Relaxed structures: Pb3CdSn3Te7

One point defect at a time was put into Pb3CdSn3Te7: Te vacancy (site 7 of 7); Pb vacancy (site 2 of 3). The perfect cell has 28 atoms. Its lattice was held, and the atoms relaxed.

Pb3CdSn3Te7 (P1), relaxed in r2SCAN:
28
Lattice="-7.4925 2.2693 0.021 -0.0016 9.072 0.0033 1.3978 4.5308 -13.5419" pbc="T T T"
Pb -4.002 9.065 -12.493
Pb -4.003 13.601 -12.491
Te -1.904 6.799 -11.466
Te -1.905 11.335 -11.464
Sn 0.097 4.533 -10.596
Sn 0.097 9.069 -10.595
Te -5.29 9.067 -9.554
Te -5.29 13.603 -9.552
Cd -3.394 6.801 -8.654
Cd -3.395 11.337 -8.653
Te -1.461 4.534 -7.848
Te -1.461 9.07 -7.847
Sn 0.642 6.803 -6.799
Sn 0.641 11.339 -6.798
Te -4.86 6.803 -5.882
Te -4.86 11.339 -5.88
Pb -2.746 4.539 -4.878
Pb -2.746 9.075 -4.876
Te -0.649 2.267 -3.907
Te -0.65 6.803 -3.905
Sn -6.143 6.807 -2.91
Sn -6.144 11.343 -2.908
Te -4.144 4.535 -1.967
Te -4.145 9.071 -1.965
Pb -2.06 2.265 -0.931
Pb -2.061 6.801 -0.929
Te -7.455 2.268 0.021
Te -7.455 6.804 0.023

A neutral Te vacancy (site 7 of 7) in Pb3CdSn3Te7 (P1), 28-atom cell, relaxed in r2SCAN:
27
Lattice="-7.4925 2.2693 0.021 -0.0016 9.072 0.0033 1.3978 4.5308 -13.5419" pbc="T T T"
Te 1.379 4.566 -13.454
Te 1.368 9.069 -13.478
Pb -4.006 13.586 -12.574
Pb -4.029 9.088 -12.455
Te -1.936 6.823 -11.501
Te -1.878 11.358 -11.496
Sn 0.136 9.022 -10.666
Sn 0.094 4.529 -10.575
Te -5.377 13.635 -9.556
Te -5.238 9.114 -9.457
Cd -3.315 6.726 -8.823
Cd -3.456 11.386 -8.568
Te -1.596 4.476 -7.842
Te -1.462 9.025 -7.768
Sn 0.695 11.194 -6.806
Sn 0.556 6.945 -6.716
Te -4.861 6.772 -5.832
Te -4.915 11.304 -5.792
Pb -2.453 4.989 -4.883
Pb -2.477 8.609 -4.831
Te -0.709 2.259 -3.916
Sn -6.12 6.709 -3.053
Sn -6.143 11.471 -3.005
Te -4.235 4.575 -2.035
Te -4.173 9.069 -1.972
Pb -2.041 2.216 -1.033
Pb -2.115 6.881 -0.846

A neutral Te vacancy (site 7 of 7) in Pb3CdSn3Te7 (P1), 28-atom cell, relaxed in PBEsol:
27
Lattice="-7.3904 2.2407 0.0293 0.0013 8.967 -0.0016 1.3982 4.4861 -13.3295" pbc="T T T"
Pb -3.928 8.981 -12.263
Pb -3.927 13.443 -12.327
Te -1.9 6.726 -11.285
Te -1.85 11.219 -11.32
Sn 0.182 4.505 -10.423
Sn 0.157 8.944 -10.448
Te -5.218 13.445 -9.401
Te -5.221 8.988 -9.311
Cd -3.269 6.672 -8.52
Cd -3.287 11.259 -8.487
Te -1.385 4.487 -7.699
Te -1.427 8.963 -7.705
Sn 0.687 11.111 -6.681
Sn 0.614 6.798 -6.618
Te -4.812 6.726 -5.797
Te -4.644 11.207 -5.696
Pb -2.565 4.694 -4.782
Pb -2.543 8.702 -4.749
Te -0.71 2.232 -3.87
Sn -6.13 6.728 -2.944
Sn -6.099 11.225 -2.944
Te -4.237 4.506 -2.001
Te -4.155 8.961 -1.975
Pb -2.069 2.238 -0.953
Pb -2.075 6.757 -0.9
Te -0.014 0.018 0
Te -0.027 4.483 -0.017

A neutral Pb vacancy (site 2 of 3) in Pb3CdSn3Te7 (P1), 28-atom cell, relaxed in r2SCAN:
27
Lattice="-7.4925 2.2693 0.021 -0.0016 9.072 0.0033 1.3978 4.5308 -13.5419" pbc="T T T"
Te -6.053 11.347 -13.464
Te -6.067 6.809 -13.417
Pb -4.003 13.596 -12.679
Pb -4.039 9.093 -12.549
Te -1.83 6.817 -11.406
Te -1.809 11.335 -11.429
Sn 0.156 4.532 -10.625
Sn 0.053 9.062 -10.457
Te -5.237 9.1 -9.459
Te -5.259 13.582 -9.448
Cd -3.291 11.332 -8.764
Cd -3.317 6.809 -8.662
Te -1.488 4.521 -7.784
Te -1.455 9.063 -7.81
Sn -6.721 4.516 -6.756
Sn 0.631 6.808 -6.8
Te -4.931 6.769 -5.851
Te -4.92 11.338 -5.824
Pb -2.739 4.526 -4.886
Te -0.662 2.279 -3.894
Te -0.677 6.815 -3.913
Sn -6.331 6.82 -3.02
Sn -6.149 11.326 -3.034
Te -4.134 9.085 -1.969
Te -4.162 4.532 -1.916
Pb -2.131 2.238 -1.026
Pb -2.114 6.813 -1.044

A neutral Pb vacancy (site 2 of 3) in Pb3CdSn3Te7 (P1), 28-atom cell, relaxed in PBEsol:
27
Lattice="-7.3904 2.2407 0.0293 0.0013 8.967 -0.0016 1.3982 4.4861 -13.3295" pbc="T T T"
Te -5.954 6.743 -13.276
Te -5.959 11.214 -13.289
Pb -3.894 13.444 -12.468
Pb -3.931 8.993 -12.317
Te -1.822 6.741 -11.24
Te -1.809 11.218 -11.241
Sn 0.189 4.483 -10.426
Sn 0.107 8.97 -10.316
Te -5.165 8.981 -9.341
Te -5.175 13.441 -9.349
Cd -3.282 6.731 -8.487
Cd -3.281 11.195 -8.494
Te -1.427 4.467 -7.705
Te -1.416 8.961 -7.69
Sn 0.613 6.732 -6.657
Sn -6.641 13.425 -6.63
Te -4.818 6.702 -5.788
Te -4.799 11.19 -5.777
Pb -2.701 4.476 -4.781
Te -0.654 2.231 -3.861
Te -0.689 6.774 -3.868
Sn -6.232 6.756 -2.956
Sn -6.059 11.193 -2.909
Te -4.071 8.961 -1.987
Te -4.115 4.499 -1.925
Pb -2.096 2.213 -0.985
Pb -2.069 6.733 -0.954
